Hexagonal Li3PdGa3Sn2 from first principles

This crystal was modelled from Mg3PdGa3Ge2 (P-62m) by replacing Ge by Sn, then replacing Mg by Li.

We optimised the atoms and lattice with plane-wave PBEsol in GPAW, keeping the symmetry. For comparison we relaxed it with the machine-learned potential PET-MAD-S 1.6.

Computing times, on virtual CPUs of a shared Intel Xeon server
Method | k-points | One run
PBEsol (GPAW) | 5×5×8 | 74 s on 2 CPUs
mBEEF (VASP) | 5×5×8 | not given
r2SCAN (VASP) | 5×5×8 | not given
PET-MAD-S 1.6 | n/a | under 1 s on 1 CPU
One run is the wall time to compute the 9-atom cell from scratch, at fixed geometry with those k-points, plus any analysis of its bands, orbitals and charges, which differs between methods.

The cell's proportions changed by 31% as it relaxed. In a related crystal, the density of states at E_F still moved on a denser k-mesh. The density of states is a broadened average over interpolated bands, and can be 20% or more from the value at the Fermi level itself.

data_Li3PdGa3Sn2
_symmetry_space_group_name_H-M 'P-62m'
_symmetry_Int_Tables_number 189
_cell_length_a 7.512
_cell_length_b 7.512
_cell_length_c 3.218
_cell_angle_alpha 90
_cell_angle_beta 90
_cell_angle_gamma 120
loop_
_atom_site_label
_atom_site_fract_x
_atom_site_fract_y
_atom_site_fract_z
Li1 0 0.3589 0
Ga1 0 0.7352 0.5
Sn1 0.3333 0.6667 0.5
Pd1 0 0 0

At 0 K, PET-MAD-S 1.6 finds it unstable, with imaginary vibration in a supercell of 36 atoms (down to 48i cm⁻¹).

Property | PBEsol | PET-MAD-S 1.6
Formation energy (eV/atom) | −0.406 | −0.382
Volume per atom (Å³) | 17.47 | 17.87
Bulk modulus (GPa) | n/a | 51
Density of states at E_F (states/eV per atom) | 0.33 | n/a

It has no band gap in PBEsol.